Relaxed structures from a DFT study of Cu on Zr's site in ZrO2 (P42/nmc)

They can include metastable forms and reference structures, such as a clean host or a free molecule. Learned potentials proposed many of the starting structures, and made any amorphous part.

A periodic cell (CuO96Zr47, charge -3), relaxed in r2SCAN:
144
Lattice="0 -7.2017 10.4544 7.2017 -10.8025 0 7.2017 10.8025 0" pbc="T T T"
O 0.898 0.894 0.203
O 4.505 0.895 0.204
O 4.499 -6.288 0.279
O 8.082 -6.316 0.284
O 4.519 -2.686 0.272
O 8.118 -2.71 0.302
O 11.686 -2.711 0.302
O 8.125 0.9 0.287
O 11.681 0.9 0.287
O 4.52 4.486 0.285
O 8.105 4.515 0.28
O 8.087 8.116 0.272
Zr 8.121 -8.154 1.319
Zr 4.498 -4.475 1.312
Zr 8.114 -4.529 1.332
Zr 11.692 -4.529 1.332
Zr 0.917 -0.859 1.318
Zr 4.485 -0.858 1.319
Zr 8.107 -0.898 1.329
Zr 11.699 -0.898 1.328
Zr 4.483 2.649 1.321
Zr 8.1 2.709 1.312
Zr 11.706 2.709 1.311
Zr 8.107 6.328 1.311
O 6.31 -8.048 2.32
O 9.902 -7.882 2.264
O 2.701 -4.551 2.304
O 6.3 -4.501 2.325
O 9.903 -4.457 2.344
O 2.701 -1.115 2.259
O 6.293 -0.955 2.323
O 13.512 -0.954 2.323
O 9.903 -0.881 2.346
O 9.903 2.679 2.317
O 6.294 2.752 2.321
O 6.305 6.301 2.326
O 8.085 -9.903 2.775
O 4.516 0.9 2.777
O 4.493 -6.3 2.883
O 8.093 -6.244 2.928
O 0.894 -2.755 2.92
O 4.509 -2.756 2.92
O 8.112 -2.706 2.909
O 11.695 -2.707 2.908
O 8.077 0.896 2.894
O 11.729 0.896 2.894
O 8.11 4.501 2.883
O 4.511 4.556 2.928
Zr 6.389 -9.907 3.882
Zr 6.29 -6.301 3.912
Zr 2.701 -6.24 3.924
Zr 9.903 -2.766 3.948
Zr 6.305 -2.702 3.917
Zr 13.501 -2.703 3.918
Zr 2.702 -2.562 3.95
Cu 2.692 0.898 3.923
Zr 6.212 0.897 3.882
Zr 9.902 0.893 3.926
Zr 6.312 4.502 3.913
Zr 9.902 -6.436 3.957
O 6.188 -11.715 4.914
O 6.19 -8.093 4.91
O 2.701 -4.429 4.94
O 6.414 -0.912 4.915
O 9.905 -0.936 4.929
O 6.418 2.709 4.909
O 9.902 2.734 4.908
O 9.903 -4.576 4.969
O 6.301 -4.502 4.954
O 13.507 -4.502 4.955
O 9.904 -8.118 5.078
O 2.702 -0.886 5.077
O 4.401 -9.904 5.531
O 4.462 -6.264 5.492
O 8.039 -6.337 5.517
O 11.771 -6.337 5.518
O 0.836 -2.665 5.513
O 4.566 -2.666 5.513
O 8.144 -2.74 5.524
O 11.664 -2.741 5.524
O 8.206 0.898 5.531
O 8.143 4.539 5.492
O 7.841 -9.904 5.58
O 4.763 0.9 5.58
Zr 8.14 -11.671 6.536
Zr 4.511 -8.093 6.493
Zr 8.144 -8.136 6.534
Zr 11.66 -8.136 6.534
Zr 0.898 -4.474 6.517
Zr 4.505 -4.474 6.517
Zr 8.109 -4.534 6.535
Zr 11.697 -4.534 6.535
Zr 4.463 -0.868 6.535
Zr 8.097 -0.906 6.511
Zr 11.707 -0.907 6.511
Zr 8.094 2.71 6.492
O 2.702 -8.092 7.538
O 2.702 -4.503 7.546
O 6.3 -11.72 7.556
O 9.902 -11.688 7.641
O 6.3 -8.088 7.551
O 9.902 -8.119 7.642
O 6.301 -4.499 7.556
O 9.903 -4.503 7.571
O 13.504 -4.5 7.556
O 6.303 -0.916 7.557
O 9.902 -0.908 7.558
O 6.304 2.714 7.55
O 8.113 -13.522 8.129
O 4.506 -9.9 8.118
O 8.112 -9.905 8.15
O 0.895 -6.292 8.081
O 4.508 -6.291 8.081
O 8.114 -6.289 8.127
O 11.69 -6.291 8.128
O 4.49 -2.718 8.129
O 8.101 -2.712 8.13
O 11.703 -2.712 8.13
O 4.49 0.899 8.149
O 8.098 0.902 8.118
Zr 2.701 -9.89 9.133
Zr 2.701 -6.306 9.092
Zr 6.297 -6.307 9.125
Zr 13.508 -6.308 9.123
Zr 9.902 -2.688 9.143
Zr 6.308 0.902 9.15
Zr 6.304 -13.503 9.15
Zr 6.294 -9.9 9.151
Zr 9.902 -9.915 9.203
Zr 9.902 -6.303 9.178
Zr 2.701 -2.714 9.17
Zr 6.299 -2.7 9.15
O 2.702 -8.087 10.144
O 6.272 -15.317 10.161
O 6.306 -11.7 10.166
O 9.902 -11.732 10.219
O 6.337 -8.095 10.165
O 9.903 -8.104 10.214
O 13.469 -8.096 10.165
O 2.7 -4.526 10.157
O 6.332 -4.513 10.162
O 9.903 -4.487 10.173
O 6.297 -0.897 10.168
O 9.903 -0.879 10.163

A periodic cell (CuO96Zr47, charge -1, atomic moments summing to 1.9 μB), relaxed in r2SCAN:
144
Lattice="0 -7.2017 10.4544 7.2017 -10.8025 0 7.2017 10.8025 0" pbc="T T T"
O 4.498 -6.299 0.284
O 8.098 -6.308 0.288
O 4.509 -2.695 0.29
O 8.11 -2.701 0.296
O 11.693 -2.7 0.296
O 0.894 0.899 0.292
O 4.509 0.898 0.292
O 8.108 0.901 0.277
O 11.692 0.901 0.277
O 4.507 4.496 0.288
O 8.105 4.506 0.285
O 8.095 8.11 0.291
Zr 8.08 -8.113 1.329
Zr 4.491 -4.5 1.317
Zr 8.11 -4.506 1.318
Zr 11.696 -4.505 1.319
Zr 0.876 -0.889 1.332
Zr 4.523 -0.889 1.332
Zr 8.114 -0.891 1.321
Zr 11.69 -0.891 1.322
Zr 4.525 2.692 1.326
Zr 8.116 2.696 1.314
Zr 11.688 2.696 1.315
Zr 8.112 6.304 1.317
O 6.282 -8.096 2.344
O 9.904 -8.126 2.342
O 2.701 -4.501 2.336
O 6.301 -4.501 2.345
O 9.902 -4.499 2.333
O 2.7 -0.87 2.345
O 6.319 -0.901 2.349
O 9.902 -0.919 2.343
O 6.321 2.706 2.343
O 9.902 2.721 2.342
O 6.303 6.303 2.344
O 13.485 -0.901 2.35
O 8.072 -9.897 2.927
O 4.496 -6.281 2.897
O 8.106 -6.328 2.897
O 0.904 -2.671 2.899
O 4.497 -2.673 2.899
O 8.104 -2.72 2.901
O 11.701 -2.719 2.9
O 4.53 0.899 2.927
O 8.12 0.902 2.893
O 11.685 0.9 2.893
O 4.499 4.475 2.896
O 8.107 4.521 2.896
Cu 2.701 0.9 3.607
Zr 6.29 -6.295 3.908
Zr 6.311 -2.708 3.911
Zr 13.492 -2.707 3.912
Zr 9.902 0.901 3.939
Zr 6.314 4.507 3.909
Zr 6.305 -9.903 3.963
Zr 9.905 -6.447 3.961
Zr 2.7 -6.248 3.954
Zr 9.902 -2.753 3.952
Zr 2.699 -2.556 3.961
Zr 6.298 0.899 3.961
O 9.907 -8.308 4.925
O 6.203 -8.051 4.947
O 9.907 -4.57 4.944
O 2.7 -4.432 4.947
O 6.405 -0.951 4.948
O 2.703 -0.695 4.927
O 6.398 2.75 4.948
O 6.209 -11.752 4.951
O 6.304 -4.502 4.968
O 13.505 -4.502 4.967
O 9.908 -0.914 4.952
O 9.901 2.715 4.953
O 4.475 -9.901 5.53
O 8.145 -6.356 5.5
O 11.666 -6.356 5.499
O 4.445 -6.26 5.522
O 8.163 -2.741 5.521
O 11.653 -2.739 5.52
O 0.941 -2.646 5.503
O 4.462 -2.647 5.503
O 8.133 0.902 5.53
O 8.155 4.542 5.521
O 7.77 -9.9 5.606
O 4.838 0.898 5.607
Zr 8.093 -11.656 6.54
Zr 4.497 -8.084 6.531
Zr 8.098 -8.147 6.538
Zr 11.709 -8.149 6.535
Zr 0.909 -4.462 6.538
Zr 4.49 -4.464 6.54
Zr 8.112 -4.538 6.536
Zr 11.693 -4.538 6.534
Zr 4.502 -0.854 6.541
Zr 8.105 -0.917 6.531
Zr 11.699 -0.917 6.531
Zr 8.106 2.719 6.53
O 6.292 -11.709 7.584
O 9.9 -11.704 7.559
O 2.699 -8.095 7.582
O 6.293 -8.086 7.582
O 9.903 -8.093 7.558
O 2.699 -4.484 7.577
O 6.301 -4.502 7.561
O 9.903 -4.513 7.572
O 13.503 -4.503 7.562
O 6.309 -0.91 7.582
O 9.904 -0.911 7.578
O 6.31 2.712 7.584
O 8.098 -13.514 8.129
O 4.498 -9.897 8.131
O 8.111 -9.898 8.149
O 0.905 -6.288 8.132
O 4.495 -6.289 8.132
O 8.099 -6.289 8.122
O 11.707 -6.291 8.122
O 4.502 -2.71 8.128
O 8.103 -2.712 8.127
O 11.7 -2.714 8.127
O 4.49 0.902 8.149
O 8.104 0.899 8.132
Zr 6.299 -6.303 9.148
Zr 9.904 -6.295 9.144
Zr 13.506 -6.303 9.147
Zr 9.901 -2.691 9.149
Zr 6.298 -13.503 9.155
Zr 2.7 -9.892 9.154
Zr 6.29 -9.903 9.161
Zr 9.901 -9.905 9.181
Zr 2.7 -6.306 9.163
Zr 2.698 -2.717 9.154
Zr 6.302 -2.698 9.155
Zr 6.311 0.902 9.16
O 6.3 -15.307 10.185
O 6.303 -11.702 10.186
O 9.902 -11.713 10.183
O 2.702 -8.101 10.196
O 6.303 -8.099 10.193
O 9.9 -8.096 10.181
O 13.501 -8.098 10.194
O 2.702 -4.505 10.191
O 6.302 -4.503 10.185
O 9.902 -4.498 10.182
O 6.3 -0.898 10.186
O 9.903 -0.893 10.188

A periodic cell (CuO96Zr47, charge +1), relaxed in r2SCAN:
144
Lattice="0 -7.2017 10.4544 7.2017 -10.8025 0 7.2017 10.8025 0" pbc="T T T"
O 8.101 -6.215 0.213
O 8.118 -2.677 0.233
O 4.453 0.902 0.22
O 8.145 0.905 0.247
O 8.101 8.008 0.214
O 4.558 -6.305 0.272
O 4.484 -2.663 0.253
O 11.749 -2.7 0.271
O 11.766 0.896 0.273
O 4.468 4.466 0.26
O 8.119 4.479 0.252
O 0.936 0.897 0.516
Zr 8.122 -7.975 1.24
Zr 0.917 -1.032 1.237
Zr 4.517 -4.46 1.265
Zr 11.714 -4.537 1.272
Zr 8.099 -4.44 1.318
Zr 8.093 -0.891 1.298
Zr 11.735 -0.904 1.32
Zr 8.093 2.69 1.307
Zr 11.739 2.695 1.325
Zr 8.1 6.246 1.327
Zr 4.437 -0.852 1.363
Zr 4.438 2.652 1.366
O 9.842 -7.959 2.315
O 2.727 -4.536 2.322
O 6.29 -4.454 2.337
O 9.922 -4.476 2.329
O 2.638 -1.04 2.311
O 6.293 -0.936 2.341
O 9.898 -0.902 2.321
O 6.293 2.739 2.346
O 9.897 2.709 2.322
O 6.29 6.261 2.339
O 6.409 -8.327 2.385
O 13.605 -0.692 2.387
O 8.057 -6.251 2.844
O 0.859 -2.757 2.847
O 4.501 0.9 2.791
O 8.06 0.902 2.845
O 4.565 -6.399 2.87
O 4.499 -2.701 2.883
O 8.114 -2.7 2.866
O 11.759 -2.615 2.87
O 11.624 0.906 2.871
O 4.501 4.504 2.896
O 8.113 4.505 2.895
Zr 6.21 0.904 3.841
Zr 2.736 -6.299 3.904
Zr 6.314 -6.284 3.943
Zr 9.889 -6.335 3.873
Zr 2.693 -2.668 3.871
Zr 6.303 -2.679 3.904
Zr 9.926 -2.701 3.9
Zr 13.513 -2.715 3.94
Zr 9.817 0.903 3.904
Zr 6.3 4.485 3.919
Zr 6.112 -9.9 3.977
O 8.329 -9.909 4.156
Cu 2.936 0.898 4.559
O 2.711 -4.504 4.926
O 9.902 -4.494 4.928
O 9.938 -0.892 4.94
O 9.943 2.697 4.943
O 6.302 -11.74 4.998
O 6.309 -8.065 4.997
O 9.987 -8.112 5.012
O 6.348 -4.501 4.955
O 13.537 -4.497 4.963
O 2.791 -0.895 5.01
O 6.282 -0.87 4.959
O 6.277 2.677 4.968
O 4.558 -9.901 5.476
O 4.504 -6.286 5.48
O 8.167 -6.29 5.476
O 11.724 -6.274 5.5
O 0.963 -2.716 5.473
O 4.534 -2.726 5.484
O 8.113 -2.669 5.474
O 11.697 -2.712 5.487
O 4.509 0.901 5.491
O 8.153 0.906 5.474
O 8.111 4.477 5.524
O 7.999 -9.905 5.597
Zr 4.495 -8.077 6.528
Zr 0.908 -4.538 6.54
Zr 4.497 -4.508 6.524
Zr 11.711 -4.489 6.534
Zr 8.12 -4.447 6.513
Zr 8.111 -0.875 6.517
Zr 11.704 -0.918 6.529
Zr 8.103 2.672 6.539
Zr 8.092 -11.84 6.614
Zr 8.098 -7.97 6.613
Zr 11.729 -8.027 6.563
Zr 4.522 -0.974 6.557
O 6.294 -11.734 7.596
O 9.908 -11.731 7.59
O 2.702 -8.094 7.558
O 6.293 -8.076 7.594
O 9.914 -8.084 7.595
O 2.71 -4.492 7.559
O 6.31 -4.512 7.56
O 9.913 -4.53 7.564
O 13.506 -4.493 7.576
O 6.33 -0.91 7.573
O 9.903 -0.895 7.556
O 6.321 2.705 7.589
O 8.103 -13.494 8.089
O 4.513 -9.9 8.082
O 8.098 -9.897 8.063
O 4.495 -6.304 8.086
O 8.104 -6.323 8.101
O 11.726 -6.324 8.118
O 4.519 -2.688 8.093
O 8.117 -2.736 8.095
O 11.695 -2.698 8.098
O 4.509 0.884 8.091
O 8.107 0.9 8.083
O 0.9 -6.276 8.193
Zr 2.717 -9.926 9.126
Zr 6.299 -9.864 9.149
Zr 9.909 -9.889 9.134
Zr 6.284 -6.295 9.149
Zr 6.317 -2.736 9.148
Zr 9.908 -2.718 9.148
Zr 6.303 0.863 9.137
Zr 6.284 -13.477 9.153
Zr 2.721 -6.305 9.161
Zr 9.913 -6.301 9.164
Zr 13.496 -6.305 9.194
Zr 2.725 -2.679 9.154
O 6.347 -15.283 10.196
O 6.286 -11.662 10.18
O 9.939 -11.679 10.177
O 2.643 -8.119 10.158
O 6.319 -8.077 10.191
O 9.959 -8.101 10.188
O 13.551 -8.132 10.193
O 2.641 -4.492 10.164
O 6.313 -4.519 10.191
O 9.966 -4.505 10.186
O 6.28 -0.942 10.178
O 9.947 -0.922 10.164

A periodic cell (CuO96Zr47, charge +3, atomic moments summing to 1.8 μB), relaxed in r2SCAN:
144
Lattice="0 -7.2017 10.4544 7.2017 -10.8025 0 7.2017 10.8025 0" pbc="T T T"
O 8.059 -2.686 0.202
O 11.677 0.886 0.241
O 4.439 4.531 0.248
O 4.486 -6.299 0.27
O 8.099 -6.32 0.267
O 4.515 -2.728 0.25
O 11.681 -2.693 0.272
O 0.88 0.916 0.324
O 4.516 0.921 0.325
O 8.05 0.913 0.28
O 8.105 4.496 0.272
O 8.076 8.088 0.271
Zr 4.495 -4.506 1.31
Zr 8.056 -4.492 1.265
Zr 11.749 -4.47 1.317
Zr 0.776 -0.913 1.311
Zr 4.604 -0.917 1.292
Zr 8.084 -0.891 1.27
Zr 11.65 -0.913 1.28
Zr 8.054 2.686 1.328
Zr 11.685 2.696 1.301
Zr 4.465 2.769 1.315
Zr 8.114 6.29 1.309
Zr 8.139 -8.058 1.356
O 9.888 -4.585 2.316
O 2.698 -0.896 2.254
O 9.869 -0.919 2.334
O 9.873 2.713 2.345
O 6.32 -8.2 2.389
O 9.92 -7.982 2.425
O 2.699 -4.55 2.378
O 6.273 -4.517 2.356
O 6.344 -0.937 2.377
O 13.412 -0.92 2.401
O 6.23 2.611 2.401
O 6.338 6.386 2.378
O 8.107 -2.768 2.843
O 11.639 0.908 2.847
O 4.563 4.564 2.831
O 8.115 -10.049 2.935
O 4.526 -6.379 2.901
O 8.06 -6.302 2.879
O 4.489 -2.694 2.862
O 11.684 -2.737 2.896
O 0.931 -2.645 2.892
O 4.462 0.715 2.947
O 8.081 0.909 2.895
O 8.067 4.467 2.885
Cu 2.685 0.509 3.4
Zr 9.919 -6.131 3.81
Zr 6.198 -9.9 3.867
Zr 2.69 -6.342 3.908
Zr 6.298 -6.343 3.946
Zr 2.719 -2.783 3.935
Zr 6.306 -2.735 3.909
Zr 13.507 -2.703 3.939
Zr 9.874 -2.631 3.889
Zr 9.842 0.906 3.905
Zr 6.3 4.475 3.923
Zr 6.265 0.902 4
O 9.688 -9.013 4.749
O 10.045 -4.388 4.929
O 2.712 -0.906 4.868
O 6.642 -11.57 4.987
O 2.794 -4.566 4.982
O 13.422 -4.578 4.987
O 6.381 -4.548 4.967
O 6.327 -0.947 4.972
O 9.933 -0.884 4.977
O 9.931 2.671 4.983
O 6.356 2.751 5.031
O 6.522 -8.187 5.058
O 11.462 -6.454 5.434
O 4.588 -9.919 5.463
O 8.754 -9.51 5.535
O 4.607 -6.364 5.527
O 8.354 -6.322 5.483
O 0.933 -2.797 5.498
O 4.511 -2.722 5.489
O 8.13 -2.699 5.472
O 11.912 -2.615 5.517
O 8.093 0.893 5.502
O 8.169 4.493 5.507
O 4.722 0.935 5.594
Zr 4.453 -8.145 6.547
Zr 8.1 -4.463 6.533
Zr 11.705 -4.512 6.5
Zr 4.544 -0.896 6.498
Zr 8.085 -0.907 6.547
Zr 8.119 2.683 6.549
Zr 8.071 -11.856 6.599
Zr 11.822 -8.118 6.636
Zr 0.906 -4.568 6.575
Zr 4.481 -4.525 6.57
Zr 11.665 -0.885 6.585
Zr 7.968 -7.884 6.774
O 9.923 -11.649 7.481
O 9.916 -8.038 7.488
O 9.897 -4.56 7.549
O 6.267 -11.714 7.609
O 2.706 -8.09 7.596
O 6.312 -4.512 7.58
O 13.522 -4.466 7.595
O 2.674 -4.425 7.603
O 6.306 -0.884 7.607
O 9.887 -0.922 7.592
O 6.18 -8.015 7.699
O 6.365 2.713 7.665
O 8.035 -9.852 7.973
O 8.096 -13.397 8.104
O 4.477 -9.919 8.095
O 0.912 -6.272 8.141
O 11.763 -6.272 8.082
O 11.668 -2.751 8.103
O 4.507 -2.692 8.1
O 8.098 -2.726 8.09
O 8.108 0.892 8.112
O 8.061 -6.302 8.155
O 4.442 -6.196 8.159
O 4.501 0.956 8.156
Zr 6.264 -13.521 9.149
Zr 9.861 -9.893 9.089
Zr 9.958 -6.279 9.119
Zr 6.294 -2.689 9.139
Zr 2.687 -9.906 9.173
Zr 6.273 -9.925 9.161
Zr 2.681 -6.308 9.211
Zr 6.221 -6.257 9.221
Zr 13.526 -6.276 9.198
Zr 2.723 -2.708 9.165
Zr 9.884 -2.705 9.17
Zr 6.313 0.89 9.177
O 9.844 -11.67 10.123
O 9.869 -8.096 10.138
O 6.265 -15.294 10.223
O 6.309 -11.717 10.202
O 2.701 -8.115 10.192
O 6.259 -8.1 10.229
O 13.511 -8.097 10.244
O 2.695 -4.5 10.242
O 9.904 -4.511 10.19
O 6.267 -4.448 10.23
O 6.275 -0.913 10.223
O 9.886 -0.902 10.207

A periodic cell (CuO96Zr47, charge -2, atomic moments summing to 1 μB), relaxed in r2SCAN:
144
Lattice="0 -7.2017 10.4544 7.2017 -10.8025 0 7.2017 10.8025 0" pbc="T T T"
O 4.512 -6.299 0.273
O 8.111 -6.327 0.287
O 4.532 -2.712 0.257
O 8.127 -2.705 0.29
O 11.686 -2.706 0.291
O 0.899 0.888 0.255
O 4.519 0.887 0.255
O 8.12 0.902 0.275
O 11.691 0.901 0.275
O 4.505 4.477 0.289
O 8.102 4.507 0.274
O 8.084 8.094 0.256
Zr 8.111 -8.135 1.322
Zr 4.501 -4.497 1.313
Zr 8.119 -4.515 1.306
Zr 11.691 -4.515 1.308
Zr 0.892 -0.9 1.308
Zr 4.51 -0.9 1.307
Zr 8.117 -0.891 1.32
Zr 11.691 -0.892 1.32
Zr 4.497 2.667 1.322
Zr 8.106 2.705 1.312
Zr 11.705 2.702 1.314
Zr 8.109 6.309 1.311
O 2.703 -1.138 2.222
O 6.313 -8.117 2.325
O 2.703 -4.561 2.307
O 6.319 -4.542 2.325
O 9.905 -4.481 2.325
O 6.314 -0.949 2.326
O 13.494 -0.947 2.327
O 6.296 2.686 2.324
O 9.906 2.68 2.318
O 6.291 6.262 2.323
O 9.905 -8.13 2.367
O 9.904 -0.922 2.353
O 8.094 -9.975 2.872
O 4.504 -6.318 2.884
O 8.121 -6.332 2.905
O 0.884 -2.755 2.894
O 4.522 -2.758 2.896
O 8.108 -2.73 2.896
O 11.701 -2.731 2.895
O 4.513 0.829 2.872
O 8.103 0.884 2.883
O 11.707 0.883 2.883
O 4.487 4.471 2.906
O 8.104 4.484 2.884
Cu 2.702 0.925 3.627
Zr 6.343 -9.891 3.921
Zr 6.303 -6.277 3.913
Zr 2.703 -6.234 3.93
Zr 9.904 -2.75 3.942
Zr 6.311 -2.688 3.899
Zr 13.497 -2.69 3.899
Zr 2.702 -2.529 3.939
Zr 6.264 0.913 3.919
Zr 9.904 0.904 3.928
Zr 6.306 4.524 3.912
Zr 9.904 -6.423 3.975
O 6.223 -11.726 4.932
O 6.173 -8.062 4.91
O 2.702 -4.425 4.93
O 6.39 -0.922 4.933
O 9.91 -0.92 4.938
O 2.702 -0.704 4.893
O 6.438 2.739 4.909
O 9.905 2.727 4.916
O 9.91 -4.573 4.957
O 6.268 -4.47 4.952
O 13.545 -4.473 4.951
O 9.908 -8.096 5.099
O 4.449 -9.9 5.513
O 8.028 -6.308 5.505
O 11.789 -6.309 5.506
O 4.449 -6.248 5.504
O 8.157 -2.729 5.513
O 11.665 -2.729 5.511
O 0.945 -2.624 5.493
O 4.462 -2.624 5.496
O 8.166 0.903 5.513
O 8.159 4.553 5.505
O 7.812 -9.856 5.582
O 4.798 0.946 5.583
Zr 8.118 -11.623 6.508
Zr 4.51 -8.077 6.498
Zr 8.145 -8.104 6.543
Zr 11.665 -8.103 6.542
Zr 8.107 -4.512 6.542
Zr 11.707 -4.512 6.54
Zr 0.917 -4.444 6.507
Zr 4.491 -4.445 6.51
Zr 8.105 -0.897 6.514
Zr 11.709 -0.899 6.513
Zr 4.49 -0.82 6.51
Zr 8.1 2.727 6.497
O 2.703 -8.098 7.539
O 6.297 -4.497 7.55
O 13.514 -4.499 7.549
O 6.307 -11.709 7.555
O 9.904 -11.694 7.551
O 6.299 -8.076 7.557
O 2.704 -4.489 7.561
O 9.907 -4.499 7.569
O 6.303 -0.906 7.556
O 9.907 -0.913 7.562
O 6.31 2.724 7.558
O 9.906 -8.102 7.651
O 8.11 -13.523 8.122
O 4.508 -9.907 8.107
O 8.118 -9.896 8.138
O 0.907 -6.293 8.104
O 4.502 -6.29 8.104
O 8.114 -6.282 8.121
O 11.698 -6.285 8.121
O 4.5 -2.717 8.123
O 8.101 -2.71 8.121
O 11.711 -2.711 8.121
O 4.491 0.902 8.139
O 8.102 0.892 8.106
Zr 6.31 -13.509 9.146
Zr 2.704 -9.897 9.124
Zr 6.296 -9.904 9.142
Zr 2.704 -6.309 9.117
Zr 6.297 -6.31 9.13
Zr 13.515 -6.311 9.127
Zr 2.703 -2.724 9.146
Zr 6.299 -2.705 9.147
Zr 9.906 -2.688 9.141
Zr 6.312 0.895 9.139
Zr 9.905 -9.894 9.186
Zr 9.906 -6.295 9.17
O 2.712 -8.099 10.136
O 6.299 -15.315 10.165
O 6.333 -11.707 10.164
O 9.905 -11.725 10.17
O 6.327 -8.102 10.169
O 9.906 -8.094 10.217
O 13.49 -8.103 10.169
O 2.709 -4.521 10.187
O 6.317 -4.509 10.166
O 9.906 -4.486 10.176
O 6.284 -0.902 10.166
O 9.909 -0.889 10.169

A periodic cell (CuO96Zr47, atomic moments summing to 0.9 μB), relaxed in r2SCAN:
144
Lattice="0 -7.2017 10.4544 7.2017 -10.8025 0 7.2017 10.8025 0" pbc="T T T"
O 4.496 -6.306 0.282
O 8.093 -6.304 0.252
O 4.504 -2.711 0.259
O 8.085 -2.695 0.272
O 11.702 -2.696 0.282
O 0.899 0.903 0.268
O 8.091 0.9 0.277
O 11.691 0.901 0.268
O 4.496 4.514 0.255
O 8.092 4.492 0.282
O 8.098 8.104 0.258
O 4.505 0.902 0.369
Zr 8.128 -8.105 1.315
Zr 4.499 -4.499 1.307
Zr 8.079 -4.513 1.291
Zr 11.698 -4.499 1.307
Zr 0.927 -0.891 1.315
Zr 4.435 -0.929 1.326
Zr 8.048 -0.889 1.324
Zr 11.696 -0.891 1.309
Zr 4.435 2.735 1.321
Zr 8.05 2.687 1.33
Zr 11.694 2.694 1.31
Zr 8.079 6.313 1.3
O 9.878 -7.783 2.244
O 2.676 -1.228 2.243
O 6.323 -8.137 2.347
O 2.689 -4.545 2.333
O 6.292 -4.513 2.336
O 9.885 -4.466 2.329
O 9.886 -0.866 2.321
O 13.526 -0.873 2.349
O 9.886 2.665 2.329
O 6.287 6.308 2.341
O 6.227 -0.807 2.361
O 6.223 2.6 2.362
O 8.236 -9.905 2.878
O 4.501 -6.351 2.898
O 8.054 -6.238 2.897
O 0.855 -2.779 2.897
O 4.536 -2.769 2.888
O 11.699 -2.659 2.889
O 8.066 -2.646 2.88
O 8.061 0.898 2.908
O 11.727 0.897 2.888
O 8.063 4.439 2.883
O 4.533 4.561 2.886
O 4.23 0.89 3.064
Zr 6.388 -9.904 3.846
Zr 2.674 -6.325 3.907
Zr 6.291 -6.327 3.929
Zr 9.892 -6.289 3.867
Zr 2.692 -2.72 3.866
Zr 6.289 -2.723 3.944
Zr 9.878 -2.682 3.903
Zr 13.492 -2.678 3.923
Zr 6.184 0.896 3.924
Zr 9.883 0.897 3.89
Zr 6.285 4.518 3.946
Cu 2.745 0.899 4.343
O 10.032 -8.099 4.872
O 2.719 -4.556 4.944
O 9.93 -4.449 4.947
O 2.797 -0.906 4.875
O 6.437 -11.652 4.963
O 6.426 -8.153 4.97
O 6.331 -4.526 4.962
O 13.532 -4.48 4.961
O 6.271 -0.918 4.97
O 9.896 -0.895 4.953
O 6.268 2.708 4.971
O 9.9 2.688 4.953
O 4.514 -9.906 5.493
O 8.381 -9.895 5.492
O 4.561 -6.348 5.517
O 8.191 -6.301 5.502
O 11.702 -6.261 5.504
O 0.983 -2.705 5.495
O 4.494 -2.745 5.5
O 8.095 -2.696 5.499
O 11.766 -2.654 5.498
O 8.074 0.896 5.497
O 8.093 4.487 5.494
O 4.532 0.893 5.574
Zr 8.105 -11.735 6.534
Zr 4.495 -8.142 6.545
Zr 8.099 -8.066 6.549
Zr 11.718 -8.055 6.536
Zr 0.907 -4.513 6.521
Zr 4.506 -4.542 6.54
Zr 8.111 -4.491 6.532
Zr 11.699 -4.457 6.532
Zr 4.521 -0.958 6.539
Zr 8.096 -0.89 6.529
Zr 11.694 -0.87 6.547
Zr 8.092 2.683 6.524
O 9.913 -11.726 7.543
O 9.912 -8.09 7.543
O 6.305 -11.707 7.562
O 2.698 -8.099 7.556
O 6.304 -8.105 7.572
O 2.704 -4.505 7.557
O 6.311 -4.509 7.569
O 9.905 -4.513 7.569
O 13.505 -4.487 7.564
O 6.311 -0.914 7.58
O 9.9 -0.888 7.565
O 6.311 2.705 7.582
O 8.103 -13.494 8.098
O 4.5 -9.902 8.111
O 8.097 -9.905 8.088
O 0.896 -6.288 8.104
O 8.098 -6.324 8.116
O 11.707 -6.309 8.11
O 4.51 -2.704 8.106
O 8.111 -2.713 8.115
O 11.691 -2.705 8.118
O 4.503 0.899 8.134
O 8.098 0.902 8.105
O 4.502 -6.294 8.157
Zr 6.302 -13.517 9.144
Zr 9.904 -9.895 9.139
Zr 2.682 -6.298 9.137
Zr 13.501 -6.302 9.149
Zr 2.706 -2.696 9.139
Zr 2.687 -9.907 9.151
Zr 6.308 -9.901 9.156
Zr 6.307 -6.298 9.176
Zr 9.909 -6.3 9.15
Zr 6.311 -2.7 9.154
Zr 9.897 -2.709 9.167
Zr 6.297 0.912 9.156
O 6.284 -15.307 10.182
O 6.3 -11.709 10.176
O 9.894 -11.698 10.161
O 2.706 -8.089 10.159
O 6.31 -8.106 10.191
O 9.903 -8.103 10.166
O 13.492 -8.095 10.19
O 2.71 -4.509 10.158
O 6.307 -4.496 10.192
O 9.9 -4.507 10.184
O 6.305 -0.897 10.188
O 9.891 -0.901 10.177
